Crystal record: HfRu3S8 (Cmmm)

HfRu3S8 was built from HfNb3O8 (Cmmm; itself made from NbO2 by substitution) by replacing O by S, then replacing Nb by Ru.

We optimised the atoms and lattice with plane-wave PBEsol in VASP, keeping the symmetry. For comparison we relaxed it with the machine-learned potential SevenNet-0.

Computing times, on virtual CPUs of a shared server
Method | k-points | One run
PBEsol (VASP) | 6×6×5 | 1.8 min on 4 CPUs
SevenNet-0 | n/a | under 1 s on 1 CPU
One run is the wall time to compute the 12-atom cell from scratch, at fixed geometry with those k-points, plus any analysis of its bands, orbitals and charges, which differs between methods.

A machine-learned potential finds that this structure, once disturbed, distorts and gains at least 132 meV per atom. The density of states is a broadened average over interpolated bands, and can be 20% or more from the value at the Fermi level itself. The formation energy's elemental references include the S8 molecule.

The crystal is orthorhombic (Cmmm). Its primitive cell in extended XYZ format, in Å:
12
Lattice="4.0311 0 3.949 4.0311 0 -3.949 0 6.7963 0" pbc="T T T"
S 4.031 0 -1.711
S 6.359 1.659 0
S 4.031 0 1.711
S 1.703 1.659 0
S 4.031 3.398 -1.432
S 6.359 5.137 0
S 4.031 3.398 1.432
S 1.703 5.137 0
Ru 4.031 1.471 0
Ru 0 0 0
Ru 4.031 5.326 0
Hf 0 3.398 0

At 0 K, SevenNet-0 finds it unstable, with imaginary vibration at the zone centre (down to 91i cm⁻¹).

Property | Method and value
Formation energy (eV/atom) | PBEsol gives −0.527, SevenNet-0 gives −0.519
Volume per atom (Å³) | PBEsol gives 18.03, SevenNet-0 gives 18.00
Density of states within 0.4 eV of E_F (states/eV per atom) | PBEsol gives 0.74

It has no band gap in PBEsol, and the states at the Fermi level are mainly Ru d and S p.